Relaxed structures from a DFT study of Ni on W's site in WSe2 (P63/mmc)

They can include metastable forms and reference structures, such as a clean host or a free molecule. Learned potentials proposed many of the starting structures, and made any amorphous part.

A periodic cell (NiSe36W17, charge +1, atomic moments summing to 0.7 μB), relaxed in r2SCAN+rVV10:
54
Lattice="9.9001 0 0 4.95 8.5737 0 0 0 13.1509" pbc="T T T"
Se 8.232 6.675 1.538
Se 4.874 0.918 1.59
Se 8.177 0.91 1.617
Se 6.557 3.803 1.612
Se 4.914 6.64 1.605
Se 11.465 6.636 1.588
Se 3.22 3.777 1.659
Se 1.547 0.912 1.765
Se 9.804 3.769 1.759
W 6.482 1.906 3.248
W 13.139 7.524 3.241
W 3.304 1.85 3.314
W 4.912 4.749 3.287
W 11.492 4.814 3.314
W 8.102 4.892 3.302
W 6.619 7.44 3.302
W 9.84 7.601 3.291
Ni 10.242 2.122 3.41
Se 8.368 1.028 4.694
Se 1.64 0.888 4.928
Se 6.56 3.776 4.95
Se 9.833 3.867 4.935
Se 4.944 0.924 4.977
Se 3.247 3.792 4.951
Se 4.888 6.659 4.951
Se 11.514 6.699 4.976
Se 8.242 6.679 5.062
Se 3.302 1.896 8.212
Se 6.606 1.895 8.212
Se 9.902 1.896 8.211
Se 4.951 4.753 8.216
Se 8.251 4.753 8.216
Se 11.553 4.755 8.212
Se 6.6 7.613 8.217
Se 9.905 7.615 8.22
Se 13.202 7.615 8.213
W 8.259 0.95 9.877
W 1.656 0.951 9.875
W 4.958 0.953 9.875
W 3.304 3.804 9.875
W 6.607 3.803 9.877
W 9.908 3.804 9.873
W 4.955 6.665 9.876
W 8.256 6.664 9.877
W 11.561 6.663 9.877
Se 3.301 1.896 11.538
Se 6.604 1.895 11.539
Se 9.904 1.897 11.538
Se 4.949 4.751 11.535
Se 8.255 4.751 11.535
Se 11.551 4.751 11.538
Se 6.601 7.615 11.537
Se 9.906 7.613 11.532
Se 13.203 7.614 11.539

A periodic cell (NiSe36W17, charge +1, atomic moments summing to 0.8 μB), relaxed in r2SCAN+rVV10:
54
Lattice="9.9001 0 0 4.95 8.5737 0 0 0 13.1509" pbc="T T T"
Se 8.247 6.71 1.536
Se 4.943 0.919 1.552
Se 3.244 3.782 1.617
Se 6.543 3.822 1.586
Se 9.843 3.925 1.567
Se 4.931 6.7 1.637
Se 11.537 6.729 1.555
Se 1.638 0.948 1.723
Se 8.303 1.058 1.765
W 8.126 4.844 3.226
W 11.511 4.848 3.211
W 3.384 1.854 3.29
W 6.462 1.938 3.286
W 4.909 4.754 3.27
W 6.666 7.539 3.3
W 9.889 7.613 3.266
W 13.136 7.594 3.29
Ni 9.956 1.521 3.403
Se 9.852 3.696 4.726
Se 1.71 0.879 4.937
Se 8.232 0.981 4.887
Se 3.213 3.8 4.898
Se 6.565 3.836 4.934
Se 4.926 6.668 4.938
Se 4.95 0.906 5.012
Se 8.284 6.632 4.992
Se 11.506 6.65 4.96
Se 3.296 1.908 8.189
Se 6.597 1.909 8.189
Se 9.897 1.909 8.185
Se 4.942 4.766 8.189
Se 8.248 4.762 8.186
Se 11.543 4.763 8.186
Se 6.595 7.621 8.189
Se 9.898 7.624 8.193
Se 13.194 7.625 8.185
W 1.649 0.96 9.848
W 8.254 0.961 9.848
W 3.298 3.818 9.85
W 6.6 3.818 9.849
W 4.948 6.677 9.848
W 8.25 6.673 9.849
W 4.951 0.962 9.85
W 9.9 3.816 9.85
W 11.553 6.672 9.85
Se 3.294 1.907 11.511
Se 6.599 1.907 11.511
Se 9.897 1.907 11.511
Se 4.942 4.767 11.509
Se 8.246 4.763 11.509
Se 11.544 4.764 11.513
Se 6.594 7.623 11.509
Se 9.899 7.622 11.506
Se 13.196 7.626 11.512

A periodic cell (NiSe36W17, charge -1, atomic moments summing to 0.9 μB), relaxed in r2SCAN+rVV10:
54
Lattice="9.9001 0 0 4.95 8.5737 0 0 0 13.1509" pbc="T T T"
Se 4.896 0.953 1.603
Se 3.258 3.776 1.644
Se 6.599 3.803 1.632
Se 9.876 3.903 1.625
Se 4.948 6.632 1.612
Se 8.217 6.729 1.583
Se 11.505 6.714 1.554
Se 8.264 0.93 1.668
Se 1.546 0.96 1.724
Ni 9.332 2.267 3.21
W 3.291 1.859 3.307
W 6.542 1.851 3.267
W 4.922 4.746 3.282
W 8.254 4.88 3.26
W 11.563 4.873 3.268
W 6.568 7.539 3.312
W 13.175 7.503 3.272
W 9.867 7.638 3.282
Se 8.328 0.95 4.822
Se 3.255 3.791 4.926
Se 6.617 3.796 4.906
Se 9.889 3.838 4.853
Se 1.648 0.89 4.984
Se 4.937 0.948 4.968
Se 4.932 6.621 4.965
Se 8.247 6.684 4.986
Se 11.512 6.708 4.993
Se 3.299 1.898 8.181
Se 6.604 1.897 8.183
Se 9.904 1.9 8.184
Se 4.953 4.752 8.186
Se 8.253 4.756 8.186
Se 11.551 4.756 8.185
Se 6.6 7.616 8.182
Se 9.9 7.618 8.189
Se 13.205 7.618 8.186
W 1.657 0.949 9.848
W 4.954 0.955 9.848
W 3.306 3.805 9.85
W 6.607 3.805 9.849
W 4.96 6.664 9.849
W 8.252 6.668 9.849
W 11.558 6.666 9.848
W 8.259 0.953 9.85
W 9.907 3.808 9.851
Se 3.298 1.896 11.517
Se 6.603 1.897 11.515
Se 9.905 1.898 11.516
Se 4.953 4.752 11.513
Se 8.25 4.757 11.512
Se 11.554 4.757 11.512
Se 6.601 7.617 11.516
Se 9.902 7.617 11.509
Se 13.205 7.615 11.511

A periodic cell (NiSe36W17, charge -2), relaxed in r2SCAN+rVV10:
54
Lattice="9.9001 0 0 4.95 8.5737 0 0 0 13.1509" pbc="T T T"
Se 4.96 0.909 1.58
Se 3.294 3.829 1.631
Se 6.577 3.849 1.612
Se 8.287 6.643 1.588
Se 11.529 6.631 1.593
Se 1.689 0.953 1.692
Se 8.233 0.988 1.707
Se 9.866 3.736 1.694
Se 4.961 6.706 1.652
Ni 9.908 1.191 3.276
W 3.401 1.931 3.288
W 6.483 1.963 3.287
W 4.941 4.777 3.288
W 8.193 4.79 3.29
W 11.561 4.781 3.294
W 6.721 7.589 3.286
W 9.906 7.57 3.288
W 13.106 7.582 3.285
Se 1.679 0.96 4.873
Se 8.243 0.999 4.852
Se 3.297 3.829 4.95
Se 9.869 3.755 4.906
Se 4.961 6.708 4.922
Se 4.959 0.907 4.994
Se 6.576 3.848 4.964
Se 8.284 6.647 4.988
Se 11.531 6.638 4.983
Se 3.299 1.905 8.202
Se 6.598 1.905 8.202
Se 9.897 1.906 8.196
Se 4.945 4.765 8.197
Se 8.25 4.757 8.191
Se 11.542 4.757 8.19
Se 6.596 7.617 8.201
Se 9.899 7.619 8.202
Se 13.197 7.619 8.199
W 1.652 0.958 9.863
W 4.954 0.957 9.866
W 8.256 0.957 9.863
W 3.298 3.817 9.863
W 6.604 3.818 9.863
W 9.902 3.816 9.863
W 4.952 6.672 9.864
W 8.253 6.663 9.862
W 11.555 6.663 9.864
Se 3.296 1.904 11.527
Se 6.601 1.904 11.527
Se 9.898 1.904 11.529
Se 4.945 4.763 11.529
Se 8.249 4.756 11.534
Se 11.541 4.756 11.535
Se 6.599 7.618 11.526
Se 9.899 7.613 11.524
Se 13.196 7.619 11.528

A periodic cell (NiSe36W17, charge -3, atomic moments summing to 0.9 μB), relaxed in r2SCAN+rVV10:
54
Lattice="9.9001 0 0 4.95 8.5737 0 0 0 13.1509" pbc="T T T"
Se 4.975 0.913 1.539
Se 6.581 3.835 1.613
Se 9.877 3.825 1.634
Se 8.28 6.67 1.591
Se 11.533 6.682 1.571
Se 1.675 0.963 1.718
Se 8.257 0.996 1.736
Se 3.268 3.804 1.651
Se 4.959 6.684 1.652
Ni 9.91 1.138 3.322
W 3.437 1.871 3.292
W 6.463 1.937 3.292
W 4.938 4.761 3.285
W 8.211 4.801 3.269
W 11.521 4.844 3.274
W 6.703 7.567 3.296
W 9.913 7.615 3.285
W 13.109 7.559 3.294
Se 1.699 0.938 4.895
Se 8.229 0.978 4.872
Se 3.262 3.81 4.917
Se 6.592 3.843 4.948
Se 9.882 3.759 4.86
Se 4.958 6.674 4.935
Se 4.971 0.906 5.04
Se 8.291 6.645 4.976
Se 11.524 6.663 4.997
Se 3.299 1.907 8.199
Se 6.6 1.904 8.2
Se 9.899 1.911 8.197
Se 4.946 4.764 8.193
Se 8.249 4.758 8.188
Se 11.541 4.759 8.187
Se 6.596 7.614 8.198
Se 9.9 7.619 8.201
Se 13.196 7.62 8.195
W 1.655 0.955 9.861
W 4.954 0.959 9.865
W 8.257 0.958 9.863
W 3.298 3.819 9.864
W 6.604 3.817 9.863
W 9.9 3.823 9.866
W 4.951 6.671 9.864
W 8.251 6.662 9.864
W 11.556 6.661 9.864
Se 3.296 1.906 11.53
Se 6.602 1.904 11.531
Se 9.9 1.906 11.529
Se 4.946 4.764 11.534
Se 8.246 4.759 11.541
Se 11.542 4.759 11.541
Se 6.597 7.619 11.528
Se 9.899 7.615 11.527
Se 13.196 7.621 11.53

A periodic cell (NiSe76W37, charge -2), relaxed in r2SCAN+rVV10:
114
Lattice="-11.5501 -8.5737 0 -13.2001 5.7158 0 -6.6001 0 -13.1509" pbc="T T T"
Se -18.15 -4.638 -11.703
Se -21.484 -4.76 -11.566
Se -14.813 -4.765 -11.563
Se -19.81 -1.865 -11.575
Se -16.491 -1.867 -11.581
Se -24.755 -4.765 -11.517
Se -26.39 -1.925 -11.546
Se -23.096 -1.887 -11.537
Se -13.194 -1.89 -11.527
Se -9.902 -1.894 -11.525
Se -11.554 0.94 -11.544
Se -24.74 0.953 -11.527
Se -21.442 0.98 -11.525
Se -18.156 0.982 -11.526
Se -14.848 0.965 -11.533
Se -16.495 3.824 -11.526
Se -19.799 3.862 -11.454
Se -16.574 -7.528 -11.317
Se -8.163 1.053 -11.314
W -19.84 -3.793 -9.962
W -16.461 -3.788 -9.963
W -23.089 -3.795 -9.876
W -13.201 -3.803 -9.876
W -24.754 -0.968 -9.868
W -18.146 -0.952 -9.898
W -21.437 -0.931 -9.874
W -14.866 -0.941 -9.876
W -11.546 -0.949 -9.851
W -23.101 1.91 -9.856
W -16.49 1.911 -9.86
W -13.192 1.885 -9.861
W -14.729 -6.619 -9.843
W -26.401 -3.813 -9.849
W -8.331 -0.98 -9.795
W -19.801 1.913 -9.843
W -10.01 1.963 -9.843
W -18.065 4.734 -9.795
Ni -18.143 -7.316 -9.618
Se -18.147 -5.051 -8.531
Se -11.56 -4.769 -8.207
Se -21.428 -4.715 -8.216
Se -14.869 -4.72 -8.221
Se -26.363 -1.917 -8.159
Se -23.087 -1.893 -8.21
Se -19.779 -1.939 -8.24
Se -16.52 -1.942 -8.236
Se -13.217 -1.901 -8.209
Se -9.952 -1.944 -8.151
Se -21.448 0.948 -8.191
Se -18.144 0.935 -8.207
Se -14.851 0.942 -8.199
Se -11.576 0.945 -8.158
Se -19.798 3.806 -8.167
Se -16.446 3.769 -8.151
Se -13.179 3.809 -8.207
Se -16.398 -7.664 -8.138
Se -8.338 0.916 -8.144
Se -18.148 -6.666 -4.961
Se -14.847 -6.664 -4.955
Se -11.549 -6.662 -4.956
Se -23.101 -3.806 -4.955
Se -19.797 -3.81 -4.962
Se -16.504 -3.81 -4.964
Se -13.199 -3.806 -4.958
Se -9.901 -3.808 -4.955
Se -21.45 -0.951 -4.958
Se -8.251 -0.951 -4.957
Se -4.946 -0.951 -4.956
Se -18.151 -0.95 -4.961
Se -14.849 -0.95 -4.957
Se -11.55 -0.95 -4.953
Se -19.799 1.908 -4.958
Se -16.498 1.909 -4.953
Se -13.2 1.911 -4.953
Se -9.9 1.911 -4.955
Se -14.847 4.766 -4.952
W -13.197 -7.616 -3.289
W -21.449 -4.757 -3.289
W -18.15 -4.762 -3.292
W -14.851 -4.757 -3.292
W -11.55 -4.757 -3.286
W -8.249 -4.76 -3.292
W -23.101 -1.901 -3.29
W -19.799 -1.904 -3.292
W -16.502 -1.904 -3.294
W -13.201 -1.904 -3.289
W -9.899 -1.904 -3.288
W -6.598 -1.903 -3.291
W -18.15 0.955 -3.29
W -14.849 0.956 -3.288
W -11.55 0.958 -3.288
W -8.248 0.957 -3.292
W -4.949 0.956 -3.291
W -16.497 3.815 -3.286
W -13.198 3.816 -3.284
Se -14.848 -6.664 -1.623
Se -11.549 -6.663 -1.62
Se -23.098 -3.803 -1.618
Se -19.798 -3.808 -1.624
Se -16.502 -3.807 -1.625
Se -13.202 -3.808 -1.619
Se -9.898 -3.809 -1.619
Se -6.599 -3.807 -1.623
Se -21.45 -0.951 -1.623
Se -18.15 -0.951 -1.625
Se -14.853 -0.951 -1.625
Se -11.55 -0.949 -1.622
Se -8.247 -0.949 -1.625
Se -4.949 -0.949 -1.623
Se -16.5 1.908 -1.621
Se -13.199 1.909 -1.619
Se -9.898 1.91 -1.624
Se -6.599 1.908 -1.624
Se -14.848 4.772 -1.617

A periodic cell (NiSe76W37), relaxed in r2SCAN+rVV10:
114
Lattice="-11.5501 -8.5737 0 -13.2001 5.7158 0 -6.6001 0 -13.1509" pbc="T T T"
Se -16.351 -7.715 -11.7
Se -14.865 -4.745 -11.557
Se -26.33 -1.923 -11.574
Se -19.822 3.798 -11.568
Se -16.453 3.76 -11.574
Se -24.719 -4.774 -11.529
Se -21.421 -4.775 -11.454
Se -23.084 -1.914 -11.52
Se -19.807 -1.889 -11.514
Se -16.518 -1.887 -11.523
Se -13.205 -1.906 -11.515
Se -9.923 -1.891 -11.526
Se -18.148 0.948 -11.527
Se -14.841 0.94 -11.526
Se -11.552 0.95 -11.519
Se -24.744 0.954 -11.536
Se -21.46 0.959 -11.522
Se -18.151 -4.822 -11.333
Se -8.156 0.999 -11.32
W -14.828 -6.695 -9.978
W -18.134 4.737 -9.975
W -26.386 -3.818 -9.895
W -13.207 -3.833 -9.874
W -24.737 -0.951 -9.871
W -14.863 -0.954 -9.853
W -23.113 1.92 -9.861
W -19.795 1.921 -9.874
W -16.491 1.897 -9.871
W -13.206 1.903 -9.853
W -23.103 -3.807 -9.838
W -19.807 -3.715 -9.788
W -16.447 -3.748 -9.835
W -8.255 -1.036 -9.843
W -21.459 -0.936 -9.848
W -18.163 -0.941 -9.844
W -11.563 -0.943 -9.844
W -9.972 1.866 -9.793
Ni -18.683 -6.335 -9.62
Se -16.701 -7.512 -8.514
Se -21.473 -4.75 -8.155
Se -14.86 -4.815 -8.229
Se -11.557 -4.768 -8.201
Se -26.431 -1.906 -8.242
Se -23.113 -1.893 -8.186
Se -16.504 -1.871 -8.162
Se -13.215 -1.931 -8.198
Se -9.924 -1.913 -8.17
Se -21.454 0.982 -8.2
Se -18.149 0.978 -8.198
Se -14.86 0.957 -8.192
Se -19.762 3.831 -8.222
Se -16.516 3.838 -8.241
Se -13.22 3.817 -8.194
Se -18.173 -4.629 -8.12
Se -19.824 -1.823 -8.145
Se -11.617 0.935 -8.147
Se -8.342 0.92 -8.139
Se -18.145 -6.67 -4.951
Se -14.85 -6.671 -4.951
Se -11.546 -6.671 -4.95
Se -4.947 -0.948 -4.952
Se -16.497 1.907 -4.951
Se -14.849 4.764 -4.952
Se -23.098 -3.811 -4.95
Se -19.799 -3.809 -4.947
Se -16.494 -3.812 -4.946
Se -13.199 -3.815 -4.948
Se -9.898 -3.812 -4.949
Se -21.448 -0.952 -4.948
Se -18.146 -0.953 -4.948
Se -14.846 -0.955 -4.947
Se -11.549 -0.956 -4.947
Se -8.247 -0.955 -4.948
Se -19.797 1.906 -4.95
Se -13.199 1.905 -4.949
Se -9.899 1.903 -4.949
W -13.198 -7.621 -3.287
W -21.449 -4.764 -3.285
W -18.147 -4.764 -3.285
W -14.846 -4.768 -3.282
W -11.548 -4.766 -3.285
W -8.247 -4.763 -3.285
W -23.096 -1.907 -3.283
W -19.797 -1.904 -3.284
W -16.496 -1.907 -3.283
W -13.198 -1.909 -3.283
W -9.897 -1.908 -3.284
W -6.595 -1.905 -3.286
W -18.146 0.954 -3.286
W -14.848 0.952 -3.286
W -11.549 0.95 -3.285
W -8.247 0.952 -3.287
W -4.946 0.953 -3.283
W -16.498 3.813 -3.287
W -13.199 3.811 -3.287
Se -14.844 -6.672 -1.617
Se -11.547 -6.671 -1.62
Se -23.098 -3.813 -1.621
Se -19.799 -3.811 -1.622
Se -16.497 -3.813 -1.619
Se -13.195 -3.815 -1.617
Se -9.9 -3.813 -1.619
Se -6.596 -3.811 -1.622
Se -21.446 -0.952 -1.62
Se -18.146 -0.951 -1.622
Se -14.847 -0.953 -1.62
Se -11.547 -0.955 -1.62
Se -8.247 -0.954 -1.622
Se -4.947 -0.953 -1.621
Se -16.497 1.907 -1.622
Se -13.198 1.905 -1.622
Se -9.898 1.903 -1.623
Se -6.598 1.905 -1.621
Se -14.848 4.766 -1.621

A periodic cell (NiSe76W37, charge -3, atomic moments summing to 0.9 μB), relaxed in r2SCAN+rVV10:
114
Lattice="-11.5501 -8.5737 0 -13.2001 5.7158 0 -6.6001 0 -13.1509" pbc="T T T"
Se -18.153 -4.628 -11.671
Se -26.378 -1.938 -11.551
Se -19.808 -1.857 -11.569
Se -16.492 -1.854 -11.583
Se -24.746 -4.776 -11.514
Se -21.463 -4.774 -11.545
Se -14.845 -4.784 -11.532
Se -23.091 -1.898 -11.526
Se -13.202 -1.906 -11.522
Se -9.911 -1.906 -11.521
Se -24.75 0.943 -11.52
Se -11.557 0.927 -11.545
Se -21.451 0.973 -11.519
Se -18.154 0.98 -11.522
Se -14.846 0.959 -11.526
Se -19.801 3.84 -11.465
Se -16.487 3.815 -11.526
Se -16.555 -7.551 -11.333
Se -8.172 1.032 -11.328
W -23.085 -3.81 -9.871
W -19.829 -3.767 -9.944
W -13.208 -3.816 -9.87
W -16.486 -3.743 -9.944
W -24.755 -0.978 -9.862
W -21.435 -0.932 -9.869
W -18.141 -0.947 -9.891
W -14.871 -0.946 -9.872
W -23.114 1.904 -9.852
W -16.487 1.913 -9.858
W -13.188 1.878 -9.858
W -14.723 -6.672 -9.839
W -26.39 -3.817 -9.847
W -11.557 -0.958 -9.849
W -8.321 -1.007 -9.803
W -19.803 1.91 -9.844
W -10.011 1.925 -9.84
W -18.075 4.704 -9.802
Ni -18.142 -7.367 -9.655
Se -18.145 -4.959 -8.48
Se -11.567 -4.778 -8.202
Se -21.415 -4.732 -8.224
Se -14.892 -4.742 -8.238
Se -23.083 -1.905 -8.209
Se -19.778 -1.923 -8.228
Se -16.519 -1.919 -8.215
Se -13.222 -1.915 -8.205
Se -9.95 -1.943 -8.155
Se -21.454 0.948 -8.19
Se -18.145 0.941 -8.205
Se -14.85 0.941 -8.2
Se -11.579 0.931 -8.153
Se -8.327 0.919 -8.154
Se -19.799 3.796 -8.169
Se -16.447 3.771 -8.152
Se -13.173 3.799 -8.203
Se -16.408 -7.666 -8.148
Se -26.354 -1.933 -8.148
Se -18.147 -6.664 -4.964
Se -14.846 -6.663 -4.956
Se -11.547 -6.66 -4.952
Se -23.1 -3.805 -4.954
Se -19.796 -3.809 -4.964
Se -16.502 -3.809 -4.966
Se -13.198 -3.806 -4.957
Se -9.9 -3.807 -4.951
Se -11.549 -0.95 -4.952
Se -21.449 -0.95 -4.955
Se -18.151 -0.948 -4.959
Se -14.847 -0.948 -4.955
Se -8.249 -0.95 -4.957
Se -4.945 -0.949 -4.957
Se -19.8 1.908 -4.955
Se -16.498 1.91 -4.953
Se -13.198 1.913 -4.953
Se -9.898 1.911 -4.958
Se -14.846 4.768 -4.951
W -13.196 -7.614 -3.288
W -21.448 -4.756 -3.29
W -18.147 -4.758 -3.295
W -14.85 -4.756 -3.293
W -11.55 -4.755 -3.283
W -8.249 -4.76 -3.289
W -23.099 -1.9 -3.288
W -19.799 -1.903 -3.292
W -16.501 -1.905 -3.296
W -13.199 -1.904 -3.287
W -9.897 -1.902 -3.287
W -6.597 -1.901 -3.291
W -18.148 0.957 -3.29
W -14.847 0.959 -3.288
W -11.548 0.958 -3.291
W -8.246 0.957 -3.294
W -4.948 0.958 -3.293
W -16.496 3.816 -3.287
W -13.198 3.816 -3.284
Se -14.847 -6.663 -1.624
Se -11.548 -6.661 -1.618
Se -23.096 -3.803 -1.619
Se -19.796 -3.808 -1.627
Se -16.5 -3.806 -1.626
Se -13.2 -3.807 -1.616
Se -9.899 -3.807 -1.616
Se -6.599 -3.806 -1.623
Se -21.449 -0.95 -1.621
Se -18.148 -0.95 -1.627
Se -14.852 -0.95 -1.627
Se -11.548 -0.948 -1.623
Se -8.246 -0.947 -1.626
Se -4.948 -0.947 -1.624
Se -16.498 1.91 -1.623
Se -13.197 1.91 -1.62
Se -9.896 1.91 -1.628
Se -6.597 1.911 -1.629
Se -14.848 4.773 -1.618

A periodic cell (NiSe76W37, charge -1, atomic moments summing to 0.9 μB), relaxed in r2SCAN+rVV10:
114
Lattice="-11.5501 -8.5737 0 -13.2001 5.7158 0 -6.6001 0 -13.1509" pbc="T T T"
Se -16.389 -7.682 -11.605
Se -9.947 -1.951 -11.58
Se -26.356 -1.923 -11.57
Se -11.569 0.938 -11.572
Se -8.329 0.902 -11.593
Se -19.793 3.797 -11.574
Se -16.44 3.76 -11.582
Se -24.718 -4.768 -11.53
Se -21.408 -4.729 -11.504
Se -14.878 -4.735 -11.503
Se -23.081 -1.902 -11.522
Se -19.772 -1.94 -11.489
Se -16.512 -1.943 -11.492
Se -13.213 -1.912 -11.528
Se -24.761 0.943 -11.53
Se -21.446 0.943 -11.544
Se -18.141 0.93 -11.53
Se -14.843 0.938 -11.535
Se -18.142 -5.016 -11.217
Ni -18.135 -7.295 -10.118
W -14.742 -6.642 -9.892
W -26.39 -3.822 -9.887
W -23.08 -3.805 -9.856
W -13.199 -3.81 -9.857
W -24.747 -0.965 -9.868
W -11.545 -0.958 -9.884
W -8.32 -0.985 -9.942
W -21.437 -0.935 -9.858
W -14.852 -0.945 -9.857
W -23.1 1.9 -9.881
W -19.796 1.909 -9.893
W -16.487 1.903 -9.876
W -13.187 1.89 -9.874
W -9.988 1.941 -9.89
W -18.068 4.73 -9.943
W -19.814 -3.788 -9.758
W -16.477 -3.783 -9.758
W -18.14 -0.95 -9.835
Se -16.56 -7.555 -8.411
Se -8.159 1.032 -8.42
Se -19.795 3.854 -8.282
Se -21.469 -4.772 -8.166
Se -14.819 -4.778 -8.172
Se -11.537 -4.767 -8.208
Se -26.381 -1.932 -8.196
Se -23.091 -1.892 -8.199
Se -19.808 -1.851 -8.155
Se -16.479 -1.854 -8.151
Se -13.189 -1.898 -8.206
Se -9.898 -1.904 -8.216
Se -11.55 0.932 -8.196
Se -21.439 0.976 -8.212
Se -18.152 0.981 -8.208
Se -14.839 0.961 -8.204
Se -16.488 3.814 -8.216
Se -13.196 3.804 -8.216
Se -18.145 -4.608 -8.032
Se -18.149 -6.664 -4.958
Se -14.851 -6.666 -4.955
Se -11.55 -6.666 -4.952
Se -23.1 -3.806 -4.953
Se -19.801 -3.807 -4.958
Se -16.497 -3.807 -4.956
Se -13.199 -3.808 -4.953
Se -9.901 -3.808 -4.954
Se -18.149 -0.951 -4.955
Se -14.847 -0.952 -4.952
Se -11.55 -0.952 -4.953
Se -21.452 -0.949 -4.952
Se -8.251 -0.947 -4.959
Se -4.951 -0.946 -4.96
Se -19.802 1.909 -4.957
Se -16.5 1.907 -4.956
Se -13.199 1.907 -4.954
Se -9.897 1.906 -4.957
Se -14.85 4.766 -4.954
W -13.2 -7.618 -3.289
W -21.449 -4.761 -3.292
W -18.148 -4.758 -3.295
W -14.848 -4.759 -3.288
W -11.55 -4.761 -3.288
W -8.251 -4.758 -3.29
W -23.101 -1.902 -3.287
W -19.8 -1.903 -3.291
W -16.498 -1.904 -3.29
W -13.198 -1.905 -3.286
W -9.899 -1.903 -3.29
W -6.6 -1.901 -3.295
W -18.151 0.956 -3.292
W -14.849 0.955 -3.29
W -11.549 0.954 -3.291
W -8.247 0.955 -3.292
W -4.951 0.957 -3.291
W -16.502 3.814 -3.294
W -13.2 3.812 -3.291
Se -14.851 -6.665 -1.627
Se -11.55 -6.665 -1.621
Se -23.099 -3.81 -1.627
Se -19.799 -3.808 -1.629
Se -16.499 -3.808 -1.625
Se -13.196 -3.811 -1.62
Se -9.903 -3.809 -1.622
Se -6.601 -3.806 -1.628
Se -14.849 -0.951 -1.624
Se -11.548 -0.951 -1.624
Se -8.249 -0.951 -1.627
Se -4.952 -0.95 -1.63
Se -21.449 -0.947 -1.626
Se -18.149 -0.949 -1.628
Se -16.501 1.908 -1.63
Se -13.199 1.907 -1.627
Se -9.898 1.906 -1.629
Se -6.6 1.911 -1.628
Se -14.852 4.764 -1.628

A periodic cell (NiSe76W37, charge +1, atomic moments summing to 0.9 μB), relaxed in r2SCAN+rVV10:
114
Lattice="-11.5501 -8.5737 0 -13.2001 5.7158 0 -6.6001 0 -13.1509" pbc="T T T"
Se -16.384 -7.72 -11.616
Se -26.349 -1.937 -11.561
Se -9.927 -1.948 -11.575
Se -11.552 0.929 -11.565
Se -8.28 0.902 -11.579
Se -16.435 3.745 -11.579
Se -19.788 3.775 -11.578
Se -24.709 -4.775 -11.534
Se -14.906 -4.766 -11.477
Se -21.401 -4.741 -11.495
Se -23.083 -1.908 -11.522
Se -19.776 -1.919 -11.491
Se -16.506 -1.931 -11.487
Se -13.205 -1.928 -11.527
Se -24.766 0.942 -11.53
Se -21.449 0.939 -11.54
Se -18.136 0.928 -11.531
Se -14.828 0.931 -11.533
Se -18.153 -4.946 -11.246
Ni -18.08 -7.213 -10.116
W -14.777 -6.708 -9.893
W -26.381 -3.838 -9.884
W -23.077 -3.811 -9.852
W -13.207 -3.825 -9.851
W -24.745 -0.961 -9.866
W -14.83 -0.952 -9.854
W -11.534 -0.967 -9.881
W -8.282 -0.996 -9.931
W -21.447 -0.939 -9.853
W -23.1 1.896 -9.877
W -19.792 1.901 -9.887
W -16.48 1.89 -9.874
W -13.173 1.892 -9.873
W -9.952 1.916 -9.889
W -18.079 4.703 -9.936
W -19.804 -3.751 -9.751
W -18.139 -0.942 -9.829
W -16.523 -3.754 -9.737
Se -16.535 -7.612 -8.367
Se -8.124 1.028 -8.404
Se -19.787 3.829 -8.261
Se -21.454 -4.78 -8.168
Se -14.85 -4.807 -8.179
Se -11.543 -4.77 -8.2
Se -26.377 -1.945 -8.203
Se -23.096 -1.899 -8.192
Se -13.181 -1.913 -8.199
Se -9.883 -1.906 -8.213
Se -11.531 0.925 -8.201
Se -21.444 0.972 -8.205
Se -18.145 0.982 -8.197
Se -14.823 0.959 -8.201
Se -16.479 3.795 -8.212
Se -13.186 3.796 -8.207
Se -19.815 -1.825 -8.142
Se -16.468 -1.826 -8.142
Se -18.152 -4.557 -8.015
Se -18.148 -6.661 -4.951
Se -14.85 -6.665 -4.951
Se -11.548 -6.665 -4.951
Se -23.098 -3.806 -4.951
Se -13.199 -3.806 -4.951
Se -9.899 -3.805 -4.953
Se -11.548 -0.949 -4.951
Se -8.249 -0.944 -4.955
Se -4.949 -0.945 -4.956
Se -19.8 1.911 -4.953
Se -16.499 1.909 -4.953
Se -13.198 1.909 -4.952
Se -9.894 1.907 -4.953
Se -14.849 4.768 -4.952
Se -19.8 -3.804 -4.949
Se -16.495 -3.804 -4.949
Se -21.45 -0.947 -4.949
Se -18.147 -0.948 -4.949
Se -14.847 -0.949 -4.949
W -13.198 -7.617 -3.289
W -21.448 -4.76 -3.289
W -18.146 -4.756 -3.289
W -14.846 -4.758 -3.286
W -11.548 -4.759 -3.289
W -8.25 -4.756 -3.289
W -23.099 -1.9 -3.287
W -19.799 -1.899 -3.287
W -16.496 -1.9 -3.285
W -13.197 -1.902 -3.287
W -9.897 -1.901 -3.29
W -6.599 -1.899 -3.292
W -18.15 0.959 -3.289
W -14.848 0.957 -3.289
W -11.547 0.956 -3.289
W -8.246 0.957 -3.288
W -4.949 0.958 -3.288
W -16.5 3.815 -3.292
W -13.199 3.814 -3.291
Se -14.848 -6.664 -1.626
Se -11.548 -6.662 -1.624
Se -23.099 -3.809 -1.628
Se -19.798 -3.806 -1.626
Se -16.496 -3.806 -1.623
Se -13.194 -3.808 -1.622
Se -9.902 -3.806 -1.624
Se -6.601 -3.804 -1.627
Se -21.448 -0.945 -1.625
Se -18.148 -0.946 -1.625
Se -14.846 -0.948 -1.623
Se -11.547 -0.949 -1.625
Se -8.248 -0.95 -1.626
Se -4.95 -0.949 -1.629
Se -16.499 1.91 -1.628
Se -13.198 1.909 -1.627
Se -9.897 1.907 -1.627
Se -6.598 1.912 -1.625
Se -14.85 4.766 -1.628
